Tetragonal Ta2NbNi from first principles

Ta2NbNi was modelled from Ti2WNi (P4/mmm) by replacing Ti by Ta, then replacing W by Nb.

Method
r2SCAN: meta-GGA DFT (our DFT code), gave the structure
HSE06: hybrid DFT (our DFT code), relaxed for itself
PBEsol: plane-wave DFT (our DFT code), relaxed for itself

Computing times, on virtual CPUs of a shared AMD EPYC server
Method | k-points | One run
r2SCAN (our DFT code) | 12×12×6 | 34 s on 1 CPU
PBEsol (our DFT code) | 12×12×6 | 34 s on 1 CPU
r2SCAN+rVV10 (VASP) | 12×12×6 | not given
HSE06 (our DFT code) | 10×10×5 | 28 s on 4 CPUs
RPA@r2SCAN (VASP) | n/a | not given
One run is the wall time to compute the 4-atom cell from scratch, at fixed geometry with those k-points, plus any analysis of its bands, orbitals and charges, which differs between methods. The RPA's time for a cell covers about twenty starts of its program, on the primitive cell and several k-meshes, which count as one run.

The properties listed below are for a state with no moment on Ni. HSE06 tends to make a metal's bands too wide and its moments too large, so a GGA is often nearer to measurement. The density of states is a broadened average over interpolated bands, and can be 20% or more from the value at the Fermi level itself.

Structure
data_Ta2NbNi
_symmetry_space_group_name_H-M 'P4/mmm'
_symmetry_Int_Tables_number 123
_cell_length_a 3.252
_cell_length_b 3.252
_cell_length_c 6.1
_cell_angle_alpha 90
_cell_angle_beta 90
_cell_angle_gamma 90
loop_
_atom_site_label
_atom_site_fract_x
_atom_site_fract_y
_atom_site_fract_z
Ta1 0 0 0.2607
Ni1 0.5 0.5 0.5
Nb1 0.5 0.5 0

Properties
Formation energy (eV/atom): r2SCAN gives −0.034, HSE06 gives −0.024, PBEsol gives −0.057
Volume per atom (Å³): r2SCAN gives 16.13, HSE06 gives 16.08, PBEsol gives 15.82
Bulk modulus (GPa): HSE06 gives 205, PBEsol gives 206
Density of states at E_F (states/eV per atom): r2SCAN gives 0.95, HSE06 gives 0.68, PBEsol gives 1.01
Shear modulus (GPa): PBEsol gives 54
Debye temperature from elasticity (K): PBEsol gives 268

It has no band gap in r2SCAN, and the states at the Fermi level are mainly Ta d and Ni d. It has none in HSE06 either.

Stability
At 0 K, r2SCAN finds no imaginary vibration at the zone centre, though the machine-learned potential MACE-MPA-0 finds it unstable, with imaginary vibration in a supercell of 16 atoms (down to 120i cm⁻¹). The RPA's numerical error is about 5 meV per atom in a crystal with a clear gap and 15 in one without, or at times three times that, so it doesn't resolve smaller differences. Its formation energies count from magnetic elements whose own energies can be 0.1 to 0.2 eV per atom off. In RPA@r2SCAN (VASP), at the r2SCAN geometry, this crystal's formation energy from the elements is −0.024 eV/atom.